Relaxed structures: LaOs4As12

One point defect at a time was put into LaOs4As12: As vacancy; Os-on-As antisite; Os vacancy. The perfect cell has 34 atoms. Its lattice was held, and the atoms relaxed.

A neutral As vacancy in LaOs4As12 (Im-3), 34-atom cell, relaxed in PBE:
33
Lattice="8.6356 0 0 0 8.6356 0 0 0 8.6356" pbc="T T T"
As 5.616 1.287 0.001
As 5.616 7.348 0.001
La 8.59 0 0.059
As 8.627 3 1.278
As 5.595 4.318 1.317
As 8.627 5.636 1.278
As 3.064 4.318 1.538
Os 2.162 2.182 2.131
Os 2.162 6.454 2.131
Os 6.475 2.155 2.15
Os 6.475 6.481 2.15
As 1.29 0 2.981
As 7.339 0 3.019
As 4.318 1.31 3.006
As 4.318 7.326 3.006
As 1.313 3.022 4.317
As 7.319 3.027 4.309
As 1.313 5.613 4.317
As 7.319 5.609 4.309
La 4.419 4.318 4.354
As 1.291 0 5.637
As 7.319 0 5.643
As 4.296 1.305 5.576
As 4.296 7.331 5.576
Os 2.121 2.08 6.434
Os 2.121 6.555 6.434
Os 6.431 2.181 6.481
Os 6.431 6.455 6.481
As 0.032 2.977 7.34
As 0.032 5.659 7.34
As 5.763 4.318 7.354
As 3.005 1.29 8.607
As 3.005 7.346 8.607

A neutral Os-on-As antisite in LaOs4As12 (Im-3), 34-atom cell, relaxed in r2SCAN:
34
Lattice="8.5759 0 0 0 8.5759 0 0 0 8.5759" pbc="T T T"
As 3.011 1.283 0.004
As 3.011 7.292 0.004
La 8.534 0 0.065
As 0.005 2.988 1.29
As 3.024 4.288 1.271
As 5.615 4.288 1.303
As 0.005 5.588 1.29
Os 2.139 2.122 2.149
Os 6.431 2.139 2.135
Os 6.431 6.437 2.135
Os 2.139 6.454 2.149
As 1.284 0 3.003
As 7.303 0 3.009
As 4.29 1.294 3.001
As 4.29 7.282 3.001
La 4.301 4.288 4.167
As 1.28 3.019 4.261
As 7.263 3.007 4.286
As 1.28 5.557 4.261
As 7.263 5.569 4.286
As 4.29 1.295 5.53
As 4.29 7.281 5.53
As 1.292 0 5.638
As 7.323 0 5.611
Os 6.428 2.133 6.428
Os 2.194 2.289 6.439
Os 2.194 6.287 6.439
Os 6.428 6.443 6.428
As 8.533 3.007 7.307
As 5.467 4.288 7.26
As 8.533 5.569 7.307
Os 3.031 4.288 7.38
As 5.587 1.271 8.566
As 5.587 7.304 8.566

A neutral Os-on-As antisite in LaOs4As12 (Im-3), 34-atom cell, relaxed in PBE:
34
Lattice="8.6356 0 0 0 8.6356 0 0 0 8.6356" pbc="T T T"
As 3.026 1.298 0.003
As 3.026 7.338 0.003
La 8.594 0 0.062
As 0.003 3.002 1.303
As 3.032 4.318 1.283
As 5.657 4.318 1.317
As 0.003 5.633 1.303
Os 6.472 2.153 2.149
Os 6.472 6.483 2.149
Os 2.152 2.137 2.164
Os 2.152 6.499 2.164
As 1.294 0 3.021
As 7.349 0 3.025
As 4.318 1.308 3.018
As 4.318 7.327 3.018
La 4.318 4.318 4.194
As 1.291 3.033 4.293
As 7.304 3.024 4.315
As 1.291 5.603 4.293
As 7.304 5.612 4.315
As 4.32 1.312 5.574
As 4.32 7.323 5.574
As 1.319 0 5.69
As 7.376 0 5.656
Os 6.475 2.146 6.473
Os 2.209 2.309 6.485
Os 2.209 6.326 6.485
Os 6.475 6.489 6.473
As 5.518 4.318 7.293
As 8.596 3.018 7.352
Os 3.073 4.318 7.439
As 8.596 5.618 7.352
As 5.632 1.284 8.624
As 5.632 7.351 8.624

A neutral Os vacancy in LaOs4As12 (Im-3), 34-atom cell, relaxed in PBE:
{"group": "R-3", "cell": {"a": 12.213, "c": 14.957}, "sites": [["As", "18f", 0.0154, 0.8346, 0.0817], ["As", "18f", 0.0163, 0.8342, 0.5843], ["As", "18f", 0.0513, 0.4509, 0.8507], ["As", "18f", 0.0524, 0.4513, 0.351], ["La", "6c", 0, 0, 0.252], ["Os", "3b", 0, 0, 0.5], ["Os", "9d", 0, 0.5, 0.5], ["Os", "9e", 0, 0.5, 0]]}
